Relaxed structures: SiCO4

Biaxial strain was applied to SiCO4 in the (001) plane. Positive strain is tensile. Indices refer to the conventional cell of the ordered crystal (P2). The atoms and the rest of the lattice relaxed, so that the only stress is the imposed one.

SiCO4 (P2), +1.5% biaxial strain in the (001) plane, relaxed in PBEsol:
{"group": "P2", "cell": {"a": 5.025, "b": 4.443, "c": 7.869, "beta": 91.09}, "sites": [["C", "1a", 0, 0.5402, 0], ["C", "2e", 0.2953, 0.7254, 0.7589], ["O", "2e", 0.069, 0.7419, 0.8669], ["O", "2e", 0.1706, 0.2378, 0.3717], ["O", "2e", 0.2139, 0.3613, 0.0455], ["O", "2e", 0.2183, 0.8333, 0.6027], ["O", "2e", 0.3711, 0.435, 0.7357], ["O", "2e", 0.4926, 0.8956, 0.1748], ["Si", "1b", 0, 0.0365, 0.5], ["Si", "2e", 0.3699, 0.2313, 0.2141]]}

SiCO4 (P2), +3% biaxial strain in the (001) plane, relaxed in PBEsol:
{"group": "P2", "cell": {"a": 5.1, "b": 4.509, "c": 7.807, "beta": 90.88}, "sites": [["C", "1a", 0, 0.5363, 0], ["C", "2e", 0.2975, 0.7275, 0.7584], ["O", "2e", 0.0705, 0.7349, 0.866], ["O", "2e", 0.1684, 0.23, 0.3707], ["O", "2e", 0.2117, 0.3601, 0.0454], ["O", "2e", 0.2183, 0.8315, 0.6013], ["O", "2e", 0.382, 0.4446, 0.7342], ["O", "2e", 0.4994, 0.9049, 0.1744], ["Si", "1b", 0, 0.0309, 0.5], ["Si", "2e", 0.3703, 0.233, 0.214]]}

SiCO4 (P2), +4.5% biaxial strain in the (001) plane, relaxed in PBEsol:
{"group": "P2", "cell": {"a": 5.174, "b": 4.575, "c": 7.748, "beta": 90.66}, "sites": [["C", "1a", 0, 0.5324, 0], ["C", "2e", 0.2994, 0.7295, 0.758], ["O", "2e", 0.0725, 0.7284, 0.8655], ["O", "2e", 0.1673, 0.2222, 0.3702], ["O", "2e", 0.2093, 0.3587, 0.0456], ["O", "2e", 0.2175, 0.8286, 0.5999], ["O", "2e", 0.393, 0.4545, 0.7334], ["O", "2e", 0.4934, 0.9146, 0.8255], ["Si", "1b", 0, 0.025, 0.5], ["Si", "2e", 0.3707, 0.2348, 0.2142]]}

SiCO4 (P2), +4.5% biaxial strain in the (001) plane, other dimensions held, relaxed in PBEsol:
{"group": "P2", "cell": {"a": 5.174, "b": 4.575, "c": 7.935, "beta": 91.3}, "sites": [["C", "1a", 0, 0.5336, 0], ["C", "2e", 0.298, 0.7304, 0.7615], ["O", "2e", 0.0772, 0.7323, 0.8706], ["O", "2e", 0.1752, 0.2174, 0.3742], ["O", "2e", 0.2059, 0.3593, 0.0514], ["O", "2e", 0.2092, 0.8271, 0.6066], ["O", "2e", 0.3893, 0.4536, 0.7383], ["O", "2e", 0.4951, 0.9155, 0.8244], ["Si", "1b", 0, 0.0251, 0.5], ["Si", "2e", 0.3689, 0.2349, 0.2166]]}
